Orthorhombic PrFeO3 from first principles

The starting structure is Materials Project mp-22341.

VASP relaxed the atoms and the lattice in PBE+U, with PBE PAW potentials (O, Fe_pv, Pr_3), a 520 eV cutoff, Gaussian smearing of 0.05 eV, U = 5.3 eV on Fe d and 4×3×4 k-points along the computed cell's own vectors. r2SCAN was run once at that geometry, with no U, from the same starting spins. The spins are collinear and spin–orbit coupling is left out, so no moment has an orbital part. An atom's moment is the part within a sphere round it, so the atoms' moments needn't add up to the cell's. In a test, such moments on V to Ni lay typically 0.2 to 0.4 μB from measured ordered moments. In a test, a search of spin orders like the one below ended with antiparallel spins for three in four known antiferromagnets, and with parallel ones for seven in eight ferromagnets.

Computing times, on virtual CPUs of a shared Intel Xeon server
Method | k-points | Work | Runs | Total CPU time
PBE+U (VASP) | 4×3×4 | 1 cell of 20 atoms, relaxed | 6 | 74 min
r2SCAN (VASP) | 4×3×4 | 1 cell of 20 atoms, fixed geometry | 1 | 28 min
A total includes any relaxation, mostly from another method's geometry, and further runs for band edges, spin states, other properties or references, whose cells and meshes can differ.

The 4f electrons of Pr are frozen in the core, as in Pr³⁺, so no computed moment includes theirs. By Hund's rules the free ion has 3.2 μB, from spin and orbit together, and a crystal's field can lower that. The PBE+U formation energy is against the pure elements, each relaxed by the same method but with no U on Fe. It includes the fitted corrections of Wang et al. (2021) that the Materials Project uses: −0.687 eV for each O and −2.256 eV for each Fe. In a test on known compounds, such values lay typically 0.05 eV per atom from measured enthalpies, and over 0.18 in one case of ten. It doesn't show whether the crystal is stable against other compounds.

The crystal is orthorhombic (Pnma). Its 20-atom cell in fractional coordinates:
a, b, c = 5.669, 7.876, 5.523 Å; α, β, γ = 90°, 90°, 90°
O 0.292 0.4534 0.7083
O 0.208 0.5466 0.2083
O 0.792 0.0466 0.7917
O 0.708 0.9534 0.2917
O 0.708 0.5466 0.2917
O 0.792 0.4534 0.7917
O 0.208 0.9534 0.2083
O 0.292 0.0466 0.7083
O 0.4761 0.25 0.087
O 0.0239 0.75 0.587
O 0.9761 0.25 0.413
O 0.5239 0.75 0.913
Fe 0.5 0.5 0
Fe 0 0.5 0.5
Fe 0 0 0.5
Fe 0.5 0 0
Pr 0.9497 0.75 0.0124
Pr 0.5503 0.25 0.5124
Pr 0.4497 0.75 0.4876
Pr 0.0503 0.25 0.9876

Spin moments in μB, without the 4f electrons of Pr, in the same order of atoms:
PBE+U: 0.01 −0.01 0.01 −0.01 0.01 −0.01 0.01 −0.01 0.00 0.00 0.00 0.00 4.21 −4.21 4.21 −4.21 0.00 0.00 0.00 0.00
r2SCAN: 0.01 −0.01 0.01 −0.01 0.01 −0.01 0.01 −0.01 0.00 0.00 0.00 0.00 4.00 −4.00 4.00 −4.00 0.00 0.00 0.00 0.00

Net spin moment of the 20-atom cell, without the 4f electrons of Pr: PBE+U gives 0.00 μB, r2SCAN gives 0.00 μB
Formation energy: PBE+U gives −2.808 eV/atom
Volume: PBE+U gives 12.33 Å³ per atom

In PBE+U the state given has antiparallel spins that cancel, and a gap at the computed k-points. Its spins started with sizes of 5 μB on Fe. The crystal was first relaxed from a start with parallel spins, and two other patterns of signs were then tried at that geometry. The lower lay 188 meV per atom of Fe below the first state, so it was relaxed in its turn and is the one given. The first had parallel spins, with a net moment of 20.00 μB for this cell. An order that wasn't tried may lie lower. The relaxation kept the symmetry of the atoms and their starting spins. Any distortions of under 0.02 Å were then averaged out.

The measured lattice constant a is 5.578 Å (Marezio et al., 1970), while PBE+U gives 5.669 Å. The measured lattice constant b is 7.786 Å (Marezio et al., 1970), while PBE+U gives 7.876 Å. The measured lattice constant c is 5.482 Å (Marezio et al., 1970), while PBE+U gives 5.523 Å. The measured ordered moment of Fe is 4.14 μB at 8 K (Sosnowska et al., 1985; it includes the orbital moment). The measured formation enthalpy is −2.829 eV/atom (quoted by Pan et al., 2024; it is an enthalpy at finite temperature), while PBE+U gives −2.808 eV/atom.